Relaxed structures: Cd2ZnSTe2

One point defect at a time was put into Cd2ZnSTe2: Cd-on-Zn antisite; Te-on-Cd antisite (next to 3 S and 1 Te). The perfect cell has 24 atoms. Its lattice was held, and the atoms relaxed.

A neutral Cd-on-Zn antisite in Cd2ZnSTe2 (P3m1), 24-atom cell, relaxed in PBEsol (VASP):
{"group": "P3m1", "cell": {"a": 8.665, "c": 10.646}, "sites": [["Cd", "1a", 0, 0, 0.3356], ["Cd", "1b", "1/3", "2/3", 0.6794], ["Cd", "1c", "2/3", "1/3", 0.9903], ["Cd", "3d", 0.1676, 0.3351, 0.9829], ["Cd", "3d", 0.34, 0.17, 0.6875], ["S", "1b", "1/3", "2/3", 0.9148], ["S", "3d", 0.3353, 0.1677, 0.9231], ["Te", "1a", 0, 0, 0.5947], ["Te", "1c", "2/3", "1/3", 0.2529], ["Te", "3d", 0.173, 0.346, 0.2459], ["Te", "3d", 0.5004, 0.0009, 0.575], ["Zn", "3d", 0.5002, 0.0003, 0.3297]]}

A neutral Te-on-Cd antisite (next to 3 S and 1 Te) in Cd2ZnSTe2 (P3m1), 24-atom cell, relaxed in PBEsol (VASP):
{"group": "P3m1", "cell": {"a": 8.665, "c": 10.646}, "sites": [["Cd", "1c", "2/3", "1/3", 0.6918], ["Cd", "3d", 0.1693, 0.3386, 0.6772], ["Cd", "3d", 0.5034, 0.0068, 0.0005], ["S", "1c", "2/3", "1/3", 0.927], ["S", "3d", 0.1772, 0.3543, 0.9154], ["Te", "1a", 0, 0, 0.2537], ["Te", "1a", 0, 0, 0.9161], ["Te", "1b", "1/3", "2/3", 0.5669], ["Te", "3d", 0.3374, 0.1687, 0.583], ["Te", "3d", 0.5023, 0.0046, 0.2599], ["Zn", "1b", "1/3", "2/3", 0.3223], ["Zn", "3d", 0.3215, 0.1608, 0.338]]}
